MgGa2SnN4 (I-42m)

The starting structure is a calculated one from the Alexandria database (agm004872577).

How was it computed?
VASP relaxed the cell in r2SCAN, with PBE PAW potentials (N, Mg, Ga_d, Sn_d), a 520 eV cutoff, Gaussian smearing of 0.02 eV. That geometry also served for the hybrid HSE06 (VASP).

Computing times, on virtual CPUs of a shared Intel Xeon server
Method | k-points | One run
r2SCAN (VASP) | 7×7×7 | not given
GLLB-SC (GPAW) | 7×7×7 | 2.9 min on 2 CPUs
mTASK (VASP) | 7×7×7 | not given
HSE06 (VASP) | 4×4×4 | not given
LC-ωPBE (VASP) | 4×4×4 | not given
One run is the wall time to compute the 8-atom cell from scratch, at fixed geometry with those k-points, plus any analysis of its bands, orbitals and charges, which differs between methods.

A mobility here is the drift mobility that phonons alone allow, with no impurities, defects or alloy disorder; a Hall mobility can be 0.6 to 2 times that. It is from the Boltzmann equation at the r2SCAN geometry, with bands fitted to a separate HSE06 run and spin–orbit coupling added. The phonons and couplings are PBEsol's, as the program for them takes no meta-GGA. The phonons are adjusted to match the speeds of sound and zone-centre vibrations of r2SCAN (VASP), and PBEsol's permittivity is lowered by a rule tuned to measured ones. In tests with r2SCAN the mobility was 0.7 to 1.2 times the highest measured one for the purest crystals (Si, Ge, GaAs and InP). Across 33 crystals this ratio was typically 1.3, as it was with PBEsol, and between 0.8 and 5 in four cases out of five. A change of under about 10% can be numerical.

Where are the atoms?
The crystal is tetragonal (I-42m). Its primitive cell in extended XYZ format, in Å:
8
Lattice="-2.3238 2.3238 4.6692 2.3238 -2.3238 4.6692 2.3238 2.3238 -4.6692" pbc="T T T"
N -1.164 1.164 5.914
N 1.164 1.164 3.424
N 1.164 -1.164 5.914
N 1.16 1.16 -1.245
Mg 0 0 0
Ga 2.324 0 2.335
Ga 0 2.324 2.335
Sn 0 0 4.669

What is known of its stability?
At 0 K, r2SCAN finds no imaginary vibration at the zone centre.

What does the calculation predict?
Property | Method and value
Band gap (eV) | r2SCAN gives 1.64, HSE06 gives 2.41
Formation energy (eV/atom) | r2SCAN gives −0.570
Volume per atom (Å³) | r2SCAN gives 12.61
Electron mobility at 300 K (mean over directions), in cm²/(V s) | r2SCAN gives 1398

In r2SCAN the gap is direct; the valence edge is mainly N p; the conduction edge is mainly N s and Ga s. LC-ωPBE typically makes a semiconductor's gap 4.5 eV too wide. The hybrid LC-ωPBE in the program VASP disagrees on the band gap, giving 7.56 eV.